Relaxed structures: RuCoAl2

Films of RuCoAl2 were cut with (001) or (100) faces. Each has the bulk's composition, and bare surfaces. The in-plane lattice was held at the bulk's, and all atoms relaxed.

The (001) surface of RuCoAl2 (P21), 9.3 Å film, relaxed in LDA (Quantum ESPRESSO):
16
Lattice="4.6179 0 0 0 4.6451 0 0 0 21.0404" pbc="T T F"
Ru 3.003 1.763 6.68
Al 3.955 4.109 6.668
Al 0.708 1.914 7.446
Co 1.656 4.225 7.565
Co 3.94 0.523 8.852
Al 3 2.812 8.866
Al 1.571 0.473 9.761
Ru 0.638 2.872 9.871
Ru 2.947 1.881 11.169
Al 3.88 4.28 11.279
Al 0.691 1.941 12.175
Co 1.631 4.23 12.188
Co 3.965 0.528 13.475
Al 3.017 2.84 13.594
Al 1.646 0.644 14.372
Ru 0.694 2.99 14.361

The (100) surface of RuCoAl2 (P21), 9.3 Å film, relaxed in LDA (Quantum ESPRESSO):
16
Lattice="4.657 0 0 0 4.6179 0 0 0 21.3752" pbc="T T F"
Al 0.753 0.69 6.579
Ru 1.465 2.97 6.648
Al 3.149 1.641 7.802
Co 4.04 3.964 7.95
Al 1.631 3.861 8.834
Co 0.682 1.613 8.875
Ru 3.04 0.693 10.134
Al 4.036 3.04 10.231
Al 0.729 0.731 11.144
Ru 1.725 3.002 11.241
Al 3.134 1.552 12.542
Co 4.082 3.922 12.5
Co 0.725 1.655 13.426
Al 1.616 3.95 13.573
Ru 3.3 0.661 14.728
Al 4.011 2.999 14.796
